Relaxed structures: GaAlBP3

In GaAlBP3, every P atom was replaced by As or Sb. Each began in the structure of GaAlBP3, and the atoms and the lattice relaxed within its symmetry.

GaAlBAs3 (Cm), relaxed in PBEsol (VASP) (doubtful: the result may have an error that comes from the set-up or the analysis):
{"group": "Cm", "cell": {"a": 12.612, "b": 3.76, "c": 5.447, "beta": 115.49}, "sites": [["Al", "2a", 0.4962, 0.5, 0.9963], ["As", "2a", 0.1831, 0, 0.4071], ["As", "2a", 0.3331, 0.5, 0.1305], ["As", "2a", 0.4834, 0, 0.7049], ["B", "2a", 0.3328, 0, 0.3383], ["Ga", "2a", 0.1713, 0.5, 0.6729]]}

GaAlBAs3 (Cm), held on the lattice of GaAlBP3, relaxed in r2SCAN (VASP) (doubtful: the result may have an error that comes from the set-up or the analysis):
{"group": "Cm", "cell": {"a": 12.099, "b": 3.608, "c": 5.229, "beta": 115.44}, "sites": [["Al", "2a", 0.0033, 0, 0.0015], ["As", "2a", 0.0166, 0.5, 0.2941], ["As", "2a", 0.1665, 0, 0.8703], ["As", "2a", 0.3173, 0.5, 0.5934], ["B", "2a", 0.1671, 0.5, 0.6654], ["Ga", "2a", 0.3291, 0, 0.3253]]}

GaAlBAs3 (Cm), held on the lattice of GaAlBP3, relaxed in PBEsol (VASP) (doubtful: the result may have an error that comes from the set-up or the analysis):
{"group": "Cm", "cell": {"a": 12.079, "b": 3.587, "c": 5.224, "beta": 115.53}, "sites": [["Al", "2a", 0.0035, 0, 0.0006], ["As", "2a", 0.0169, 0.5, 0.2964], ["As", "2a", 0.1669, 0, 0.8689], ["As", "2a", 0.3166, 0.5, 0.593], ["B", "2a", 0.1672, 0.5, 0.6668], ["Ga", "2a", 0.3289, 0, 0.3243]]}

GaAlBAs3 (Cm), held on the lattice of GaAlBP3, relaxed in HSE06 (VASP) (doubtful: the result may have an error that comes from the set-up or the analysis):
{"group": "Cm", "cell": {"a": 12.093, "b": 3.596, "c": 5.233, "beta": 115.54}, "sites": [["Al", "2a", 0.0035, 0, 0.0011], ["As", "2a", 0.0171, 0.5, 0.2951], ["As", "2a", 0.1664, 0, 0.869], ["As", "2a", 0.3168, 0.5, 0.5939], ["B", "2a", 0.1671, 0.5, 0.6659], ["Ga", "2a", 0.3291, 0, 0.325]]}
